Monoclinic Hf2ZrPtS8 from first principles

This crystal was built from Hf2SnPtS8 (C2/m; itself made from SnS2 by substitution) by replacing Sn by Zr.

HSE06: hybrid DFT (our DFT code), gave the structure
r2SCAN: meta-GGA DFT (our DFT code), relaxed for itself
MACE-MPA-0: machine-learned potential, relaxed for itself

Computing times, on virtual CPUs of a shared AMD EPYC server
Method | k-points | One run
HSE06 (our DFT code) | 4×4×4 | 58 s on 4 CPUs
HSE06 (VASP) | 2×2×2 | not given
r2SCAN (our DFT code) | 4×4×4 | 60 s on 1 CPU
GLLB-SC (GPAW) | 4×4×4 | not given
mTASK (VASP) | 4×4×4 | not given
LC-ωPBE (VASP) | 3×3×2 | not given
MACE-MPA-0 | n/a | under 1 s on 1 CPU
One run is the wall time to compute the 12-atom cell from scratch, at fixed geometry with those k-points, plus any analysis of its bands, orbitals and charges, which differs between methods. Semilocal runs correct the energies, forces and stresses of HSE06 (VASP) for a coarse k-mesh, and a single run's time leaves them out.

Spin-orbit coupling is left out of the properties listed below, though the crystal holds Pt. The formation energy's elemental references include the S8 molecule.

data_Hf2ZrPtS8
_symmetry_space_group_name_H-M 'C2/m'
_symmetry_Int_Tables_number 12
_cell_length_a 12.234
_cell_length_b 7.333
_cell_length_c 7.13
_cell_angle_alpha 90
_cell_angle_beta 123.03
_cell_angle_gamma 90
loop_
_atom_site_label
_atom_site_fract_x
_atom_site_fract_y
_atom_site_fract_z
S1 0.4986 0.2381 0.2344
S2 0.7359 0 0.2353
S3 0.2511 0 0.2479
Zr1 0 0.5 0.5
Hf1 0.25 0.25 0
Pt1 0 0.5 0

Property | HSE06 | r2SCAN | MACE-MPA-0
Band gap (eV) | 1.30 | 0.68 | n/a
Formation energy (eV/atom) | −1.352 | −1.406 | −1.156
Volume per atom (Å³) | 22.35 | 22.30 | 22.52
Bulk modulus (GPa) | n/a | n/a | 43
Harmonic-mean hole mass (m_e) | n/a | 0.69 | n/a
Shear modulus (GPa) | n/a | n/a | 20

In HSE06 the gap is indirect; the valence edge is mainly S p; the conduction edge is mainly Pt d and S p. LC-ωPBE typically makes a semiconductor's gap 4.5 eV too wide. The hybrid LC-ωPBE in the program VASP disagrees on the band gap, giving 5.97 eV. PBEsol in our DFT code disagrees on the band gap, giving 0.29 eV.

At 0 K, PBEsol in our DFT code finds it unstable, with imaginary vibration at the zone centre (down to 107i cm⁻¹).